Relaxed structures: Ba

The outermost plane of Ba on both faces of a (0001) film of Ba was replaced by Ca, Sr or Eu. The film has 4 atoms in its cell. They relaxed, at the in-plane lattice that an earlier step gave it.

A (0001) film of Ba, about 14 Å thick, relaxed in PBEsol (our DFT code):
4
Lattice="4.3479 0 0 -2.1739 3.7654 0 0 0 23.658" pbc="T T F"
Ba 0 1.255 6.557
Ba 2.174 2.51 10.062
Ba 0 1.255 13.596
Ba 2.174 2.51 17.101

A (0001) film of Ba, about 14 Å thick, relaxed in LDA+U (VASP):
4
Lattice="4.3479 0 0 -2.1739 3.7654 0 0 0 23.658" pbc="T T F"
Ba 0 1.255 6.763
Ba 2.174 2.51 10.146
Ba 0 1.255 13.512
Ba 2.174 2.51 16.894

A (0001) film of Ba, about 14 Å thick, relaxed in MS-PBEl (VASP):
4
Lattice="4.3479 0 0 -2.1739 3.7654 0 0 0 23.658" pbc="T T F"
Ba 0 1.255 6.221
Ba 2.174 2.51 9.94
Ba 0 1.255 13.718
Ba 2.174 2.51 17.437

A (0001) film of Ba, about 14 Å thick, relaxed in r2SCAN (VASP):
4
Lattice="4.3479 0 0 -2.1739 3.7654 0 0 0 23.658" pbc="T T F"
Ba 0 1.255 6.274
Ba 2.174 2.51 9.956
Ba 0 1.255 13.702
Ba 2.174 2.51 17.384

A (0001) film of Ba, about 14 Å thick, relaxed in vdW-DF-cx (SIESTA):
4
Lattice="4.3479 0 0 -2.1739 3.7654 0 0 0 23.658" pbc="T T F"
Ba 0 1.255 6.832
Ba 2.174 2.51 10.155
Ba 0 1.255 13.503
Ba 2.174 2.51 16.826

A (0001) film of Ba, about 14 Å thick, with Ca for the outermost Ba, relaxed in PBEsol (our DFT code):
4
Lattice="4.3479 0 0 -2.1739 3.7654 0 0 0 23.5831" pbc="T T F"
Ca 0 1.255 6.862
Ba 2.174 2.51 9.999
Ba 0 1.255 13.584
Ca 2.174 2.51 16.721

A (0001) film of Ba, about 14 Å thick, with Ca for the outermost Ba, relaxed in LDA+U (VASP):
4
Lattice="4.3479 0 0 -2.1739 3.7654 0 0 0 23.5831" pbc="T T F"
Ca 0 1.255 7.03
Ba 2.174 2.51 10.069
Ba 0 1.255 13.514
Ca 2.174 2.51 16.553

A (0001) film of Ba, about 14 Å thick, with Ca for the outermost Ba, relaxed in MS-PBEl (VASP):
4
Lattice="4.3479 0 0 -2.1739 3.7654 0 0 0 23.5831" pbc="T T F"
Ca 0 1.255 6.566
Ba 2.174 2.51 9.889
Ba 0 1.255 13.694
Ca 2.174 2.51 17.017

A (0001) film of Ba, about 14 Å thick, with Ca for the outermost Ba, relaxed in r2SCAN (VASP):
4
Lattice="4.3479 0 0 -2.1739 3.7654 0 0 0 23.5831" pbc="T T F"
Ca 0 1.255 6.641
Ba 2.174 2.51 9.908
Ba 0 1.255 13.675
Ca 2.174 2.51 16.942

A (0001) film of Ba, about 14 Å thick, with Sr for the outermost Ba, relaxed in PBEsol (our DFT code):
4
Lattice="4.3479 0 0 -2.1739 3.7654 0 0 0 23.5831" pbc="T T F"
Sr 0 1.255 6.646
Ba 2.174 2.51 10.007
Ba 0 1.255 13.576
Sr 2.174 2.51 16.937

A (0001) film of Ba, about 14 Å thick, with Sr for the outermost Ba, relaxed in LDA+U (VASP):
4
Lattice="4.3479 0 0 -2.1739 3.7654 0 0 0 23.5831" pbc="T T F"
Sr 0 1.255 6.811
Ba 2.174 2.51 10.07
Ba 0 1.255 13.513
Sr 2.174 2.51 16.772

A (0001) film of Ba, about 14 Å thick, with Sr for the outermost Ba, relaxed in MS-PBEl (VASP):
4
Lattice="4.3479 0 0 -2.1739 3.7654 0 0 0 23.5831" pbc="T T F"
Sr 0 1.255 6.308
Ba 2.174 2.51 9.881
Ba 0 1.255 13.702
Sr 2.174 2.51 17.276

A (0001) film of Ba, about 14 Å thick, with Sr for the outermost Ba, relaxed in r2SCAN (VASP):
4
Lattice="4.3479 0 0 -2.1739 3.7654 0 0 0 23.5831" pbc="T T F"
Sr 0 1.255 6.407
Ba 2.174 2.51 9.918
Ba 0 1.255 13.665
Sr 2.174 2.51 17.176

A (0001) film of Ba, about 14 Å thick, with Sr for the outermost Ba, relaxed in vdW-DF-cx (SIESTA):
4
Lattice="4.3479 0 0 -2.1739 3.7654 0 0 0 23.5831" pbc="T T F"
Sr 0 1.255 6.887
Ba 2.174 2.51 10.09
Ba 0 1.255 13.493
Sr 2.174 2.51 16.696

A (0001) film of Ba, about 14 Å thick, with Eu for the outermost Ba, spin-polarized, relaxed in PBEsol (our DFT code):
4
Lattice="4.3479 0 0 -2.1739 3.7654 0 0 0 23.5831" pbc="T T F"
Eu 0 1.255 6.771
Ba 2.174 2.51 10.001
Ba 0 1.255 13.582
Eu 2.174 2.51 16.812

A (0001) film of Ba, about 14 Å thick, with Eu for the outermost Ba, spin-polarized, relaxed in LDA+U (VASP):
4
Lattice="4.3479 0 0 -2.1739 3.7654 0 0 0 23.5831" pbc="T T F"
Eu 0 1.255 6.905
Ba 2.174 2.51 10.077
Ba 0 1.255 13.506
Eu 2.174 2.51 16.678

A (0001) film of Ba, about 14 Å thick, with Eu for the outermost Ba, spin-polarized, relaxed in r2SCAN (VASP):
4
Lattice="4.3479 0 0 -2.1739 3.7654 0 0 0 23.5831" pbc="T T F"
Eu 0 1.255 6.704
Ba 2.174 2.51 9.873
Ba 0 1.255 13.71
Eu 2.174 2.51 16.879
